Computed properties of TaTi2W3C3 (P3m1)

This crystal was built from TaNb2W3C3 (P3m1; itself made from Nb2C by substitution) by replacing Nb by Ti.

The geometry is from r2SCAN (our DFT code, 500 eV cutoff) under symmetry constraints. Single-point runs followed with the hybrid HSE06 (our DFT code).

Computing times, on virtual CPUs of a shared AMD EPYC server
Method | k-points | One run
r2SCAN (our DFT code) | 12×12×2 | 46 s on 1 CPU
MGGAC (VASP) | 12×12×2 | not given
rSCAN (VASP) | 12×12×2 | not given
HSE06 (our DFT code) | 11×11×2 | 55 s on 4 CPUs
HSEsol (our DFT code) | 11×11×2 | 46 s on 4 CPUs
One run is the wall time to compute the 9-atom cell from scratch, at fixed geometry with those k-points, plus any analysis of its bands, orbitals and charges, which differs between methods.

The formation energy's elemental references include diamond-cubic C. The resistivity is only the part that phonons cause in a perfect, ordered crystal, by the Boltzmann equation with harmonic phonons and no thermal expansion. In tests, half of 74 compounds measured 1.1 to 2 times r2SCAN's value, or 1.2 to 2.1 times PBEsol's, in part from their defects. A quarter measured more, carbides often several times as much, and a few about a third less than was computed. Spin-orbit coupling is left out, and can matter with Ta or W: in tests with Ta, W, Re, Ir and Pt, leaving it out put the resistivity 4 to 36% low. The mean over directions is the inverse of the mean conductivity, and is near a polycrystal's value. HSE06 tends to make a metal's bands too wide and its moments too large, so a GGA is often nearer to measurement. The density of states is a broadened average over interpolated bands, and can be 20% or more from the value at the Fermi level itself.

Property | r2SCAN | HSE06
Formation energy (eV/atom) | −0.479 | n/a
Volume per atom (Å³) | 12.73 | n/a
Resistivity from phonons at 300 K (mean over directions), in μΩ cm | 29.5 | n/a
Density of states at E_F (states/eV per atom) | 0.41 | 0.30

It has no band gap in r2SCAN, and the states at the Fermi level are mainly W d and Ti d. It has none in HSE06 or HSEsol either.

At 0 K, r2SCAN finds no imaginary vibration in a supercell of 450 atoms.

The crystal is trigonal (P3m1). Its primitive cell in POSCAR format:
TaTi2W3C3
1.0
3.0371 0 0
-1.5186 2.6302 0
0 0 14.3465
C Ti Ta W
3 2 1 3
Direct
0.3333 0.6667 0.0017
0.3333 0.6667 0.3291
0.3333 0.6667 0.6708
0.6667 0.3333 0.4126
0 0 0.9184
0 0 0.5825
0 0 0.2452
0.6667 0.3333 0.0858
0.6667 0.3333 0.7539